Relaxed structures: CaYPt4Sn2

Films of CaYPt4Sn2 with (11-20) faces were cut to different thicknesses. Each has the bulk's composition, and bare surfaces. The in-plane lattice was held at the bulk's, and all atoms relaxed.

CaYPt4Sn2 (P-6m2), relaxed in PBEsol:
{"group": "P-6m2", "cell": {"a": 4.516, "c": 8.991}, "sites": [["Ca", "1a", 0, 0, 0], ["Pt", "2g", 0, 0, 0.3413], ["Pt", "2h", "1/3", "2/3", 0.1692], ["Sn", "2i", "2/3", "1/3", 0.2443], ["Y", "1d", "1/3", "2/3", 0.5]]}

The (11-20) surface of CaYPt4Sn2 (P-6m2), 4.5 Å film, relaxed in r2SCAN:
16
Lattice="9.136 0 0 0 7.8505 0 0 0 15.2582" pbc="T T F"
Ca 0 3.853 6.311
Sn 2.208 6.551 6.474
Sn 6.928 6.551 6.474
Y 4.568 1.431 6.583
Pt 1.343 1.253 6.698
Pt 7.793 1.253 6.698
Pt 3.204 3.946 6.692
Pt 5.932 3.946 6.692
Pt 3.204 0.021 8.566
Pt 5.932 0.021 8.566
Pt 1.343 5.179 8.56
Pt 7.793 5.179 8.56
Y 4.568 5.356 8.675
Sn 2.208 2.626 8.784
Sn 6.928 2.626 8.784
Ca 0 7.779 8.947

The (11-20) surface of CaYPt4Sn2 (P-6m2), 4.5 Å film, relaxed in PBEsol:
16
Lattice="8.9908 0 0 0 7.8218 0 0 0 15.2582" pbc="T T F"
Ca 0 3.845 6.329
Sn 2.183 6.53 6.448
Sn 6.808 6.53 6.448
Y 4.495 1.411 6.594
Pt 1.347 1.272 6.691
Pt 7.644 1.272 6.691
Pt 3.138 3.91 6.678
Pt 5.852 3.91 6.678
Pt 1.347 5.183 8.567
Pt 7.644 5.183 8.567
Pt 3.138 7.821 8.58
Pt 5.852 7.821 8.58
Y 4.495 5.322 8.664
Sn 2.183 2.619 8.811
Sn 6.808 2.619 8.811
Ca 0 7.755 8.929

The (11-20) surface of CaYPt4Sn2 (P-6m2), 6.8 Å film, relaxed in r2SCAN:
24
Lattice="9.136 0 0 0 7.8505 0 0 0 17.5165" pbc="T T F"
Ca 0 3.898 6.325
Sn 2.252 6.539 6.511
Sn 6.883 6.539 6.511
Pt 1.411 1.253 6.625
Pt 7.725 1.253 6.625
Y 4.568 1.393 6.61
Pt 3.184 3.94 6.677
Pt 5.952 3.94 6.677
Sn 2.158 2.63 8.758
Sn 6.978 2.63 8.758
Pt 1.443 5.261 8.758
Y 4.568 5.28 8.758
Pt 7.693 5.261 8.758
Ca 0 7.802 8.758
Pt 3.117 7.841 8.758
Pt 6.019 7.841 8.758
Pt 3.184 3.94 10.84
Pt 5.952 3.94 10.84
Pt 1.411 1.253 10.892
Pt 7.725 1.253 10.892
Y 4.568 1.393 10.906
Sn 2.252 6.539 11.006
Sn 6.883 6.539 11.006
Ca 0 3.898 11.191

The (11-20) surface of CaYPt4Sn2 (P-6m2), 6.8 Å film, relaxed in PBEsol:
24
Lattice="8.9908 0 0 0 7.8218 0 0 0 17.5165" pbc="T T F"
Ca 0 3.883 6.316
Sn 2.228 6.514 6.506
Sn 6.762 6.514 6.506
Pt 1.399 1.257 6.616
Pt 7.592 1.257 6.616
Y 4.495 1.387 6.606
Pt 3.121 3.917 6.669
Pt 5.87 3.917 6.669
Sn 2.114 2.622 8.758
Sn 6.876 2.622 8.758
Pt 1.417 5.245 8.758
Y 4.495 5.247 8.758
Pt 7.574 5.245 8.758
Ca 0 7.784 8.758
Pt 3.07 7.813 8.758
Pt 5.921 7.813 8.758
Pt 3.121 3.917 10.848
Pt 5.87 3.917 10.848
Pt 1.399 1.257 10.9
Pt 7.592 1.257 10.9
Y 4.495 1.387 10.91
Sn 2.228 6.514 11.01
Sn 6.762 6.514 11.01
Ca 0 3.883 11.201

The (11-20) surface of CaYPt4Sn2 (P-6m2), 9.0 Å film, relaxed in r2SCAN:
32
Lattice="9.136 0 0 0 7.8505 0 0 0 19.7747" pbc="T T F"
Ca 0 3.931 6.373
Sn 2.303 6.559 6.436
Sn 6.833 6.559 6.436
Pt 1.386 1.231 6.63
Pt 7.75 1.231 6.63
Y 4.568 1.364 6.624
Pt 3.208 3.973 6.7
Pt 5.928 3.973 6.7
Pt 1.485 5.239 8.712
Pt 7.651 5.239 8.712
Pt 3.117 7.846 8.74
Pt 6.019 7.846 8.74
Sn 2.178 2.605 8.77
Sn 6.958 2.605 8.77
Y 4.568 5.26 8.805
Ca 0 7.811 8.774
Y 4.568 1.335 10.97
Ca 0 3.885 11.001
Pt 3.117 3.921 11.035
Pt 6.019 3.921 11.035
Sn 2.178 6.53 11.005
Sn 6.958 6.53 11.005
Pt 1.485 1.314 11.062
Pt 7.651 1.314 11.062
Pt 3.208 0.048 13.074
Pt 5.928 0.048 13.074
Pt 1.386 5.156 13.145
Pt 7.75 5.156 13.145
Y 4.568 5.289 13.15
Sn 2.303 2.633 13.338
Sn 6.833 2.633 13.338
Ca 0 0.006 13.402

The (11-20) surface of CaYPt4Sn2 (P-6m2), 9.0 Å film, relaxed in PBEsol:
32
Lattice="8.9908 0 0 0 7.8218 0 0 0 19.7747" pbc="T T F"
Ca 0 3.907 6.364
Sn 2.288 6.534 6.44
Sn 6.703 6.534 6.44
Pt 1.381 1.238 6.632
Pt 7.61 1.238 6.632
Y 4.495 1.369 6.625
Pt 3.141 3.946 6.706
Pt 5.85 3.946 6.706
Pt 1.445 5.22 8.707
Pt 7.546 5.22 8.707
Pt 3.072 7.816 8.746
Pt 5.919 7.816 8.746
Sn 2.132 2.596 8.788
Sn 6.859 2.596 8.788
Y 4.495 5.235 8.802
Ca 0 7.79 8.759
Y 4.495 1.325 10.972
Ca 0 3.879 11.015
Pt 3.072 3.905 11.029
Pt 5.919 3.905 11.029
Sn 2.132 6.507 10.987
Sn 6.859 6.507 10.987
Pt 1.445 1.31 11.067
Pt 7.546 1.31 11.067
Pt 3.141 0.035 13.069
Pt 5.85 0.035 13.069
Pt 1.381 5.149 13.143
Pt 7.61 5.149 13.143
Y 4.495 5.28 13.15
Sn 2.288 2.624 13.334
Sn 6.703 2.624 13.334
Ca 0 7.818 13.411

The (11-20) surface of CaYPt4Sn2 (P-6m2), 11.3 Å film, relaxed in r2SCAN:
40
Lattice="9.136 0 0 0 7.8505 0 0 0 22.0329" pbc="T T F"
Ca 0 3.924 6.376
Sn 2.325 6.568 6.452
Sn 6.811 6.568 6.452
Pt 1.363 1.21 6.641
Pt 7.773 1.21 6.641
Y 4.568 1.391 6.662
Pt 3.213 3.994 6.713
Pt 5.923 3.994 6.713
Sn 2.164 2.612 8.732
Sn 6.971 2.612 8.732
Pt 1.504 5.245 8.709
Pt 7.632 5.245 8.709
Pt 3.112 0 8.755
Pt 6.024 0 8.755
Y 4.568 5.275 8.847
Ca 0 7.794 8.815
Pt 1.582 1.292 11.016
Y 4.568 1.343 11.016
Pt 7.554 1.292 11.016
Ca 0 3.889 11.016
Pt 3.103 3.91 11.016
Pt 6.033 3.91 11.016
Sn 2.184 6.505 11.016
Sn 6.952 6.505 11.016
Y 4.568 5.275 13.186
Ca 0 7.794 13.218
Pt 3.112 0 13.278
Pt 6.024 0 13.278
Sn 2.164 2.612 13.301
Sn 6.971 2.612 13.301
Pt 1.504 5.245 13.324
Pt 7.632 5.245 13.324
Pt 3.213 3.994 15.32
Pt 5.923 3.994 15.32
Pt 1.363 1.21 15.392
Pt 7.773 1.21 15.392
Y 4.568 1.391 15.371
Sn 2.325 6.568 15.581
Sn 6.811 6.568 15.581
Ca 0 3.924 15.656

The (11-20) surface of CaYPt4Sn2 (P-6m2), 11.3 Å film, relaxed in PBEsol:
40
Lattice="8.9908 0 0 0 7.8218 0 0 0 22.0329" pbc="T T F"
Ca 0 3.911 6.371
Sn 2.332 6.55 6.456
Sn 6.659 6.55 6.456
Pt 1.358 1.223 6.636
Pt 7.632 1.223 6.636
Y 4.495 1.39 6.672
Pt 3.147 3.966 6.718
Pt 5.843 3.966 6.718
Pt 1.468 5.228 8.706
Pt 7.523 5.228 8.706
Sn 2.116 2.602 8.753
Sn 6.875 2.602 8.753
Y 4.495 5.247 8.85
Ca 0 7.766 8.787
Pt 3.063 7.82 8.777
Pt 5.928 7.82 8.777
Pt 1.519 1.28 11.016
Y 4.495 1.336 11.016
Pt 7.472 1.28 11.016
Ca 0 3.883 11.016
Pt 3.058 3.892 11.016
Pt 5.932 3.892 11.016
Sn 2.125 6.475 11.016
Sn 6.866 6.475 11.016
Y 4.495 5.247 13.183
Ca 0 7.766 13.246
Sn 2.116 2.602 13.28
Sn 6.875 2.602 13.28
Pt 1.468 5.228 13.327
Pt 7.523 5.228 13.327
Pt 3.063 7.82 13.256
Pt 5.928 7.82 13.256
Pt 3.147 3.966 15.315
Pt 5.843 3.966 15.315
Pt 1.358 1.223 15.397
Pt 7.632 1.223 15.397
Y 4.495 1.39 15.361
Sn 2.332 6.55 15.577
Sn 6.659 6.55 15.577
Ca 0 3.911 15.662
